Relaxed structures: NbW3Se4Te4

One point defect at a time was put into NbW3Se4Te4: W-on-Se antisite (site 2 of 4); Te vacancy (site 3 of 4). The perfect cell has 36 atoms. Its lattice was held, and the atoms relaxed.

A neutral W-on-Se antisite (site 2 of 4) in NbW3Se4Te4 (P3m1), 36-atom cell, relaxed in r2SCAN+rVV10:
{"group": "P31m", "cell": {"a": 5.988, "c": 27.117}, "sites": [["Nb", "1a", 0, 0, 0.3863], ["Nb", "2b", "1/3", "2/3", 0.3862], ["Se", "1a", 0, 0, 0.0562], ["Se", "2b", "1/3", "2/3", 0.0562], ["Se", "2b", "1/3", "2/3", 0.6943], ["Se", "3c", 0, 0.6665, 0.4463], ["Se", "3c", 0, 0.6697, 0.8039], ["Te", "1a", 0, 0, 0.1833], ["Te", "1a", 0, 0, 0.564], ["Te", "2b", "1/3", "2/3", 0.1833], ["Te", "2b", "1/3", "2/3", 0.5676], ["Te", "3c", 0, 0.6656, 0.9311], ["Te", "3c", 0, 0.6667, 0.315], ["W", "1a", 0, 0, 0.698], ["W", "1a", 0, 0, 0.8634], ["W", "2b", "1/3", "2/3", 0.8626], ["W", "3c", 0, 0.6668, 0.1151], ["W", "3c", 0, 0.6872, 0.638]]}

A neutral W-on-Se antisite (site 2 of 4) in NbW3Se4Te4 (P3m1), 36-atom cell, relaxed in rVV10:
{"group": "P31m", "cell": {"a": 6.081, "c": 27.256}, "sites": [["Nb", "1a", 0, 0, 0.3859], ["Nb", "2b", "1/3", "2/3", 0.3858], ["Se", "1a", 0, 0, 0.0552], ["Se", "2b", "1/3", "2/3", 0.0553], ["Se", "2b", "1/3", "2/3", 0.6946], ["Se", "3c", 0, 0.6665, 0.4465], ["Se", "3c", 0, 0.6694, 0.804], ["Te", "1a", 0, 0, 0.1841], ["Te", "1a", 0, 0, 0.5625], ["Te", "2b", "1/3", "2/3", 0.1841], ["Te", "2b", "1/3", "2/3", 0.5664], ["Te", "3c", 0, 0.6655, 0.9329], ["Te", "3c", 0, 0.6668, 0.3138], ["W", "1a", 0, 0, 0.6986], ["W", "1a", 0, 0, 0.8643], ["W", "2b", "1/3", "2/3", 0.8636], ["W", "3c", 0, 0.6668, 0.115], ["W", "3c", 0, 0.6882, 0.6377]]}

A neutral Te vacancy (site 3 of 4) in NbW3Se4Te4 (P3m1), 36-atom cell, relaxed in r2SCAN+rVV10:
{"group": "P31m", "cell": {"a": 5.988, "c": 27.117}, "sites": [["Nb", "3c", 0, 0.3802, 0.386], ["Se", "1a", 0, 0, 0.4242], ["Se", "1a", 0, 0, 0.8081], ["Se", "2b", "1/3", "2/3", 0.4503], ["Se", "2b", "1/3", "2/3", 0.8081], ["Se", "3c", 0, 0.3339, 0.6931], ["Se", "3c", 0, 0.3339, 0.0571], ["Te", "1a", 0, 0, 0.9348], ["Te", "2b", "1/3", "2/3", 0.3112], ["Te", "2b", "1/3", "2/3", 0.9348], ["Te", "3c", 0, 0.3321, 0.1839], ["Te", "3c", 0, 0.3322, 0.5665], ["W", "1a", 0, 0, 0.1156], ["W", "1a", 0, 0, 0.6348], ["W", "2b", "1/3", "2/3", 0.1161], ["W", "2b", "1/3", "2/3", 0.6343], ["W", "3c", 0, 0.3333, 0.8668]]}

A neutral Te vacancy (site 3 of 4) in NbW3Se4Te4 (P3m1), 36-atom cell, relaxed in rVV10:
{"group": "P31m", "cell": {"a": 6.081, "c": 27.256}, "sites": [["Nb", "3c", 0, 0.3869, 0.3855], ["Se", "1a", 0, 0, 0.4204], ["Se", "1a", 0, 0, 0.8076], ["Se", "2b", "1/3", "2/3", 0.4513], ["Se", "2b", "1/3", "2/3", 0.8076], ["Se", "3c", 0, 0.3339, 0.6943], ["Se", "3c", 0, 0.334, 0.0562], ["Te", "1a", 0, 0, 0.936], ["Te", "2b", "1/3", "2/3", 0.3096], ["Te", "2b", "1/3", "2/3", 0.9359], ["Te", "3c", 0, 0.3319, 0.1847], ["Te", "3c", 0, 0.332, 0.566], ["W", "1a", 0, 0, 0.1155], ["W", "1a", 0, 0, 0.6353], ["W", "2b", "1/3", "2/3", 0.116], ["W", "2b", "1/3", "2/3", 0.6348], ["W", "3c", 0, 0.3333, 0.8671]]}
